Relaxed structures: ZrTiFe2Ir2Al2

In ZrTiFe2Ir2Al2, every Al atom was replaced by Si, Ga or In. Each began in the structure of ZrTiFe2Ir2Al2, and the atoms and the lattice relaxed within its symmetry.

ZrTiFe2Ir2Al2 (P-4m2), relaxed in PBEsol (VASP):
{"group": "P-4m2", "cell": {"a": 4.262, "c": 6.055}, "sites": [["Al", "1b", 0.5, 0.5, 0], ["Al", "1d", 0, 0, 0.5], ["Fe", "2g", 0, 0.5, 0.2606], ["Ir", "2g", 0, 0.5, 0.7393], ["Ti", "1c", 0.5, 0.5, 0.5], ["Zr", "1a", 0, 0, 0]]}

ZrTiFe2Ir2Si2 (P-4m2), relaxed in PBEsol (VASP):
{"group": "P-4m2", "cell": {"a": 4.025, "c": 6.591}, "sites": [["Fe", "2g", 0, 0.5, 0.2717], ["Ir", "2g", 0, 0.5, 0.732], ["Si", "1b", 0.5, 0.5, 0], ["Si", "1d", 0, 0, 0.5], ["Ti", "1c", 0.5, 0.5, 0.5], ["Zr", "1a", 0, 0, 0]]}

ZrTiFe2Ir2In2 (P-4m2), relaxed in PBEsol (VASP):
{"group": "P-4m2", "cell": {"a": 4.409, "c": 6.257}, "sites": [["Fe", "2g", 0, 0.5, 0.2606], ["In", "1b", 0.5, 0.5, 0], ["In", "1d", 0, 0, 0.5], ["Ir", "2g", 0, 0.5, 0.741], ["Ti", "1c", 0.5, 0.5, 0.5], ["Zr", "1a", 0, 0, 0]]}

ZrTiFe2Ir2In2 (P-4m2), held on the lattice of ZrTiFe2Ir2Al2, relaxed in r2SCAN (VASP):
{"group": "P-4m2", "cell": {"a": 4.286, "c": 6.085}, "sites": [["Fe", "2g", 0, 0.5, 0.2595], ["In", "1b", 0.5, 0.5, 0], ["In", "1d", 0, 0, 0.5], ["Ir", "2g", 0, 0.5, 0.741], ["Ti", "1c", 0.5, 0.5, 0.5], ["Zr", "1a", 0, 0, 0]]}

ZrTiFe2Ir2In2 (P-4m2), held on the lattice of ZrTiFe2Ir2Al2, relaxed in PBEsol (VASP):
{"group": "P-4m2", "cell": {"a": 4.263, "c": 6.053}, "sites": [["Fe", "2g", 0, 0.5, 0.2596], ["In", "1b", 0.5, 0.5, 0], ["In", "1d", 0, 0, 0.5], ["Ir", "2g", 0, 0.5, 0.7409], ["Ti", "1c", 0.5, 0.5, 0.5], ["Zr", "1a", 0, 0, 0]]}
